Relaxed structures: CuAlSn2O6

In CuAlSn2O6 at 8 GPa, every Sn atom was replaced by Ge or Hf. Each began in the structure of CuAlSn2O6, and the atoms and the lattice relaxed at 8 GPa within its symmetry.

CuAlSn2O6 (R3), at 8 GPa, relaxed in SOGGA (VASP):
{"group": "R3", "cell": {"a": 5.205, "c": 13.303}, "sites": [["Al", "3a", 0, 0, 0.6459], ["Cu", "3a", 0, 0, 0.392], ["O", "9b", 0.0271, 0.7301, 0.7415], ["O", "9b", 0.0328, 0.3384, 0.2438], ["Sn", "3a", 0, 0, 0.1484], ["Sn", "3a", 0, 0, 0.8579]]}

CuAlGe2O6 (R3), at 8 GPa, relaxed in r2SCAN (our DFT code):
{"group": "R3", "cell": {"a": 4.884, "c": 13.172}, "sites": [["Al", "3a", 0, 0, 0.3554], ["Cu", "3a", 0, 0, 0.6101], ["Ge", "3a", 0, 0, 0.153], ["Ge", "3a", 0, 0, 0.8464], ["O", "9b", 0.0135, 0.3401, 0.4264], ["O", "9b", 0.0721, 0.7178, 0.9186]]}

CuAlGe2O6 (R3), at 8 GPa, relaxed in PBEsol (our DFT code):
{"group": "R3", "cell": {"a": 4.894, "c": 13.175}, "sites": [["Al", "3a", 0, 0, 0.3558], ["Cu", "3a", 0, 0, 0.6088], ["Ge", "3a", 0, 0, 0.1528], ["Ge", "3a", 0, 0, 0.8466], ["O", "9b", 0.0144, 0.3414, 0.426], ["O", "9b", 0.0689, 0.7138, 0.9193]]}

CuAlGe2O6 (R3), at 8 GPa, relaxed in SOGGA (VASP):
{"group": "R3", "cell": {"a": 4.889, "c": 13.14}, "sites": [["Al", "3a", 0, 0, 0.3557], ["Cu", "3a", 0, 0, 0.6087], ["Ge", "3a", 0, 0, 0.1526], ["Ge", "3a", 0, 0, 0.8467], ["O", "9b", 0.0146, 0.3417, 0.4259], ["O", "9b", 0.0693, 0.7145, 0.9195]]}

CuAlHf2O6 (R3), at 8 GPa, relaxed in r2SCAN (our DFT code) (doubtful: two programs disagree under PBEsol):
{"group": "R3", "cell": {"a": 5.229, "c": 13.347}, "sites": [["Al", "3a", 0, 0, 0.6469], ["Cu", "3a", 0, 0, 0.3921], ["Hf", "3a", 0, 0, 0.147], ["Hf", "3a", 0, 0, 0.8614], ["O", "9b", 0.0343, 0.7376, 0.7418], ["O", "9b", 0.0362, 0.3442, 0.2425]]}

CuAlHf2O6 (R3), at 8 GPa, relaxed in PBEsol (our DFT code) (doubtful: two programs disagree under PBEsol):
{"group": "R3", "cell": {"a": 5.214, "c": 13.323}, "sites": [["Al", "3a", 0, 0, 0.3534], ["Cu", "3a", 0, 0, 0.6062], ["Hf", "3a", 0, 0, 0.1387], ["Hf", "3a", 0, 0, 0.8536], ["O", "9b", 0.009, 0.3687, 0.0909], ["O", "9b", 0.0679, 0.6971, 0.9251]]}

CuAlHf2O6 (R3), at 8 GPa, relaxed in SOGGA (VASP):
{"group": "R3", "cell": {"a": 5.201, "c": 13.253}, "sites": [["Al", "3a", 0, 0, 0.3537], ["Cu", "3a", 0, 0, 0.6061], ["Hf", "3a", 0, 0, 0.1393], ["Hf", "3a", 0, 0, 0.8531], ["O", "9b", 0.0082, 0.3683, 0.091], ["O", "9b", 0.0686, 0.6981, 0.9249]]}
